Trigonal Ta2NbC3 from first principles

This crystal was built from Ta2NbN3 (P3; itself made from TaN by substitution) by replacing N by C.

VASP relaxed the cell in PBEsol, with PBE PAW potentials (C, Nb_sv, Ta_pv), a 520 eV cutoff, Gaussian smearing of 0.1 eV. A copy was also relaxed with the machine-learned potential SevenNet-l3i5.

Computing times, on virtual CPUs of a shared server
Method | k-points | One run
PBEsol (VASP) | 7×7×5 | 3.2 min on 1 CPU
SevenNet-l3i5 | n/a | 1.3 s on 1 CPU
One run is the wall time to compute the 12-atom cell from scratch, at fixed geometry with those k-points, plus any analysis of its bands, orbitals and charges, which differs between methods.

The density of states is a broadened average over interpolated bands, and can be 20% or more from the value at the Fermi level itself. The formation energy's elemental references include diamond-cubic C.

The crystal is trigonal (P3). Its primitive cell in POSCAR format:
Ta2NbC3
1.0
5.2521 0 0
-2.6261 4.5485 0
0 0 5.9942
C Nb Ta
6 2 4
Direct
0.7387 0.6665 0.9977
0.9279 0.2613 0.9977
0.3335 0.0721 0.9977
0.7426 0.6666 0.5017
0.924 0.2574 0.5017
0.3334 0.076 0.5017
0 0 0.25
0.3333 0.6667 0.4878
0.3333 0.6667 0.0139
0.6667 0.3333 0.25
0.6667 0.3333 0.75
0 0 0.75

At 0 K, SevenNet-l3i5 finds no imaginary vibration in a supercell of 48 atoms.

Property | Method and value
Formation energy (eV/atom) | PBEsol gives −0.140, SevenNet-l3i5 gives −0.115
Volume per atom (Å³) | PBEsol gives 11.93, SevenNet-l3i5 gives 12.10
Bulk modulus (GPa) | SevenNet-l3i5 gives 248
Density of states within 0.4 eV of E_F (states/eV per atom) | PBEsol gives 0.52

It has no band gap in PBEsol, and the states at the Fermi level are mainly Ta d, Nb d and C p.